Relaxed structures: Li4BaBi2

Films of Li4BaBi2 with (10-10) faces were cut to different thicknesses. Each has the bulk's composition, and bare surfaces. Indices refer to the conventional cell of the ordered crystal (R-3m). The in-plane lattice was held at the bulk's, and all atoms relaxed.

Li4BaBi2 (R-3m), relaxed in r2SCAN:
{"group": "R-3m", "cell": {"a": 4.872, "c": 26.799}, "sites": [["Ba", "3a", 0, 0, 0], ["Bi", "6c", 0, 0, 0.2453], ["Li", "6c", 0, 0, 0.1375], ["Li", "6c", 0, 0, 0.4338]]}

Li4BaBi2 (R-3m), relaxed in r2SCAN+D3(BJ):
{"group": "R-3m", "cell": {"a": 4.825, "c": 26.508}, "sites": [["Ba", "3a", 0, 0, 0], ["Bi", "6c", 0, 0, 0.2451], ["Li", "6c", 0, 0, 0.1373], ["Li", "6c", 0, 0, 0.4348]]}

The (10-10) surface of Li4BaBi2 (R-3m), 4.2 Å film, relaxed in r2SCAN (doubtful: the cells may differ in a second way, such as a distortion that only some of them made, so their differences needn't come from the stated change):
21
Lattice="26.8036 0 0 0 4.8722 0 0 0 15.7859" pbc="T T F"
Ba 17.419 2.436 5.678
Li 13.481 2.436 6.116
Li 22.331 2.436 6.522
Li 0.6 2.436 6.92
Li 3.684 2.436 7.146
Bi 15.641 0 7.334
Li 20.42 0 7.585
Li 12.7 0 7.814
Ba 8.935 0 7.893
Bi 6.403 2.436 7.857
Bi 11.467 2.436 7.929
Bi 19.938 2.436 7.933
Bi 24.735 2.436 7.853
Li 5.169 0 7.971
Li 24.252 0 8.2
Bi 2.228 0 8.452
Li 14.185 2.436 8.64
Li 17.269 2.436 8.866
Li 22.342 2.436 9.264
Li 4.388 2.436 9.67
Ba 0.451 2.436 10.108

The (10-10) surface of Li4BaBi2 (R-3m), 4.2 Å film, relaxed in PBEsol (doubtful: the cells may differ in a second way, such as a distortion that only some of them made, so their differences needn't come from the stated change):
21
Lattice="26.3317 0 0 0 4.8254 0 0 0 15.7859" pbc="T T F"
Ba 17.25 2.413 5.669
Li 13.41 2.413 5.974
Li 21.877 2.413 6.501
Li 0.659 2.413 6.95
Bi 15.398 0 7.238
Li 3.654 2.413 7.253
Li 12.523 0 7.55
Li 20.152 0 7.534
Bi 11.234 2.413 7.652
Bi 24.311 2.413 7.728
Ba 8.777 0 7.893
Bi 6.321 2.413 8.134
Bi 19.575 2.413 8.058
Li 5.031 0 8.236
Li 23.734 0 8.252
Bi 2.156 0 8.548
Li 13.9 2.413 8.533
Li 16.896 2.413 8.835
Li 22.009 2.413 9.285
Li 4.145 2.413 9.812
Ba 0.305 2.413 10.117

The (10-10) surface of Li4BaBi2 (R-3m), 4.2 Å film, relaxed in r2SCAN+D3(BJ) (doubtful: the cells may differ in a second way, such as a distortion that only some of them made, so their differences needn't come from the stated change):
21
Lattice="26.5063 0 0 0 4.8252 0 0 0 15.7859" pbc="T T F"
Ba 17.287 2.413 5.668
Li 13.414 2.413 6.154
Li 22.054 2.413 6.506
Li 0.612 2.413 6.926
Li 3.63 2.413 7.104
Bi 15.483 0 7.33
Li 20.274 0 7.552
Li 12.604 0 7.805
Bi 24.459 2.413 7.786
Ba 8.835 0 7.893
Bi 6.322 2.413 7.851
Bi 11.349 2.413 7.935
Li 5.067 0 7.981
Bi 19.718 2.413 8
Li 23.903 0 8.234
Bi 2.188 0 8.456
Li 14.041 2.413 8.682
Li 17.059 2.413 8.86
Li 22.123 2.413 9.28
Li 4.257 2.413 9.632
Ba 0.384 2.413 10.118

The (10-10) surface of Li4BaBi2 (R-3m), 5.6 Å film, relaxed in r2SCAN (doubtful: the cells may differ in a second way, such as a distortion that only some of them made, so their differences needn't come from the stated change):
28
Lattice="26.8036 0 0 0 4.8722 0 0 0 17.1789" pbc="T T F"
Li 14.318 0 4.677
Bi 12.791 2.436 5.217
Ba 10.441 0 5.558
Li 15.291 2.436 6.369
Bi 16.554 0 6.734
Ba 18.927 2.436 7.005
Li 13.428 0 7.249
Li 5.334 0 7.335
Li 3.667 2.436 7.356
Li 26.254 0 7.799
Li 11.883 2.436 7.998
Bi 24.843 2.436 8.215
Li 0.869 2.436 8.5
Bi 6.429 2.436 8.532
Bi 2.506 0 8.647
Li 8.066 0 8.679
Bi 10.895 0 8.964
Li 23.855 0 9.181
Li 9.484 2.436 9.38
Li 5.268 0 9.823
Li 3.601 2.436 9.844
Li 22.31 2.436 9.93
Ba 16.812 0 10.174
Bi 19.184 2.436 10.445
Li 20.447 0 10.81
Ba 25.297 2.436 11.621
Bi 22.947 0 11.962
Li 21.421 2.436 12.501

The (10-10) surface of Li4BaBi2 (R-3m), 5.6 Å film, relaxed in PBEsol (doubtful: the cells may differ in a second way, such as a distortion that only some of them made, so their differences needn't come from the stated change):
28
Lattice="26.3317 0 0 0 4.8254 0 0 0 17.1789" pbc="T T F"
Li 14.132 0 4.673
Bi 12.603 2.413 5.23
Ba 10.289 0 5.614
Li 15.085 2.413 6.39
Bi 16.348 0 6.717
Ba 18.681 2.413 7.058
Li 13.266 0 7.227
Li 5.251 0 7.323
Li 3.582 2.413 7.355
Li 25.761 0 7.832
Li 11.763 2.413 8.004
Bi 24.329 2.413 8.193
Li 0.822 2.413 8.509
Bi 6.331 2.413 8.527
Bi 2.446 0 8.652
Li 7.955 0 8.67
Bi 10.78 0 8.986
Li 23.346 0 9.175
Li 9.348 2.413 9.347
Li 5.195 0 9.824
Li 3.526 2.413 9.856
Li 21.843 2.413 9.951
Ba 16.428 0 10.121
Bi 18.761 2.413 10.462
Li 20.024 0 10.789
Ba 24.82 2.413 11.564
Bi 22.506 0 11.949
Li 20.977 2.413 12.505

The (10-10) surface of Li4BaBi2 (R-3m), 5.6 Å film, relaxed in r2SCAN+D3(BJ) (doubtful: the cells may differ in a second way, such as a distortion that only some of them made, so their differences needn't come from the stated change):
28
Lattice="26.5063 0 0 0 4.8252 0 0 0 17.1789" pbc="T T F"
Li 14.202 0 4.649
Bi 12.673 2.413 5.217
Ba 10.324 0 5.606
Li 15.187 2.413 6.329
Bi 16.44 0 6.697
Ba 18.82 2.413 7.04
Li 13.349 0 7.209
Li 3.605 2.413 7.338
Li 5.28 0 7.361
Li 25.877 0 7.749
Li 11.84 2.413 8.01
Bi 24.472 2.413 8.171
Li 0.807 2.413 8.459
Bi 6.388 2.413 8.543
Bi 2.447 0 8.636
Li 8.028 0 8.719
Bi 10.87 0 9.008
Li 23.502 0 9.168
Li 9.465 2.413 9.43
Li 5.23 0 9.841
Li 3.555 2.413 9.818
Li 21.992 2.413 9.97
Ba 16.522 0 10.139
Bi 18.901 2.413 10.482
Li 20.155 0 10.85
Ba 25.018 2.413 11.573
Bi 22.669 0 11.962
Li 21.14 2.413 12.53

The (10-10) surface of Li4BaBi2 (R-3m), 7.0 Å film, relaxed in r2SCAN (doubtful: the cells may differ in a second way, such as a distortion that only some of them made, so their differences needn't come from the stated change):
35
Lattice="26.8036 0 0 0 4.8722 0 0 0 18.5719" pbc="T T F"
Li 13.849 2.436 5.778
Li 0.619 2.436 5.946
Ba 17.746 2.436 5.873
Li 22.158 2.436 6.373
Bi 24.732 2.436 6.373
Bi 15.573 0 6.512
Li 3.525 2.436 6.855
Li 12.84 0 7.349
Li 20.666 0 7.431
Li 24.477 0 7.498
Bi 11.571 2.436 7.489
Bi 2.439 0 7.697
Li 14.526 2.436 8.348
Bi 20.22 2.436 8.543
Li 5.125 0 8.596
Ba 9.524 0 8.765
Li 23.347 2.436 8.903
Ba 0 2.436 9.286
Li 3.456 2.436 9.668
Ba 17.28 0 9.807
Li 21.678 0 9.976
Bi 6.584 2.436 10.029
Li 12.277 2.436 10.224
Bi 24.364 0 10.875
Li 2.327 0 11.074
Li 6.138 0 11.141
Bi 15.233 2.436 11.083
Li 13.964 0 11.223
Li 23.278 2.436 11.716
Bi 11.23 0 12.059
Bi 2.072 2.436 12.199
Li 4.646 2.436 12.199
Li 26.185 2.436 12.626
Ba 9.058 2.436 12.698
Li 12.955 2.436 12.794

The (10-10) surface of Li4BaBi2 (R-3m), 7.0 Å film, relaxed in PBEsol (doubtful: the cells may differ in a second way, such as a distortion that only some of them made, so their differences needn't come from the stated change):
35
Lattice="26.3317 0 0 0 4.8254 0 0 0 18.5719" pbc="T T F"
Li 13.628 2.413 5.816
Ba 17.495 2.413 5.925
Li 0.821 2.413 6.08
Li 21.774 2.413 6.296
Bi 24.391 2.413 6.323
Bi 15.353 0 6.611
Li 3.711 2.413 7.041
Li 20.222 0 7.339
Li 12.66 0 7.514
Bi 11.351 2.413 7.494
Li 24.043 0 7.67
Bi 2.393 0 7.775
Li 14.326 2.413 8.36
Bi 19.91 2.413 8.602
Li 5.067 0 8.71
Ba 9.306 0 8.73
Li 22.922 2.413 8.836
Ba 0 2.413 9.286
Li 3.41 2.413 9.736
Ba 17.026 0 9.842
Li 21.265 0 9.861
Bi 6.421 2.413 9.97
Li 12.005 2.413 10.212
Bi 23.939 0 10.797
Li 2.289 0 10.902
Li 13.671 0 11.058
Bi 14.98 2.413 11.078
Li 6.11 0 11.233
Li 22.621 2.413 11.531
Bi 10.978 0 11.961
Bi 1.94 2.413 12.249
Li 4.558 2.413 12.276
Li 25.511 2.413 12.492
Ba 8.837 2.413 12.647
Li 12.704 2.413 12.756

The (10-10) surface of Li4BaBi2 (R-3m), 7.0 Å film, relaxed in r2SCAN+D3(BJ) (doubtful: the cells may differ in a second way, such as a distortion that only some of them made, so their differences needn't come from the stated change):
35
Lattice="26.5063 0 0 0 4.8252 0 0 0 18.5719" pbc="T T F"
Li 13.709 2.413 5.795
Ba 17.601 2.413 5.885
Li 0.665 2.413 5.992
Li 21.904 2.413 6.376
Bi 24.464 2.413 6.371
Bi 15.427 0 6.547
Li 3.551 2.413 6.885
Li 12.714 0 7.399
Li 20.553 0 7.452
Li 24.196 0 7.543
Bi 11.436 2.413 7.49
Bi 2.409 0 7.698
Li 14.387 2.413 8.355
Li 5.091 0 8.566
Bi 20.019 2.413 8.588
Ba 9.376 0 8.749
Li 23.072 2.413 8.902
Ba 0 2.413 9.286
Li 3.434 2.413 9.669
Ba 17.131 0 9.823
Li 21.415 0 10.006
Bi 6.487 2.413 9.984
Li 12.119 2.413 10.217
Bi 24.097 0 10.874
Li 2.31 0 11.029
Li 5.954 0 11.12
Bi 15.071 2.413 11.082
Li 13.792 0 11.173
Li 22.955 2.413 11.687
Bi 11.08 0 12.025
Bi 2.043 2.413 12.201
Li 4.603 2.413 12.196
Li 25.841 2.413 12.579
Ba 8.905 2.413 12.686
Li 12.797 2.413 12.777
